Relaxed structures: CaMn2PAs

Hydrostatic pressure was applied to CaMn2PAs. The atoms and the lattice relaxed at each pressure.

CaMn2PAs (P3m1), at 2 GPa, spin-polarized, relaxed in PBE (Quantum ESPRESSO) (doubtful):
{"group": "P3m1", "cell": {"a": 4.035, "c": 6.778}, "sites": [["As", "1c", "2/3", "1/3", 0.2633], ["Ca", "1b", "1/3", "2/3", 0.9902], ["Mn", "1a", 0, 0, 0.3922], ["Mn", "1c", "2/3", "1/3", 0.6233], ["P", "1a", 0, 0, 0.731]]}

CaMn2PAs (P3m1), at 4 GPa, spin-polarized, relaxed in PBE (Quantum ESPRESSO) (doubtful):
{"group": "P3m1", "cell": {"a": 3.992, "c": 6.712}, "sites": [["As", "1c", "2/3", "1/3", 0.2627], ["Ca", "1b", "1/3", "2/3", 0.9901], ["Mn", "1a", 0, 0, 0.3921], ["Mn", "1c", "2/3", "1/3", 0.6237], ["P", "1a", 0, 0, 0.7314]]}

CaMn2PAs (P3m1), at 8 GPa, spin-polarized, relaxed in PBE (Quantum ESPRESSO) (doubtful):
{"group": "P3m1", "cell": {"a": 3.918, "c": 6.599}, "sites": [["As", "1c", "2/3", "1/3", 0.2618], ["Ca", "1b", "1/3", "2/3", 0.9901], ["Mn", "1a", 0, 0, 0.3917], ["Mn", "1c", "2/3", "1/3", 0.6245], ["P", "1a", 0, 0, 0.7319]]}
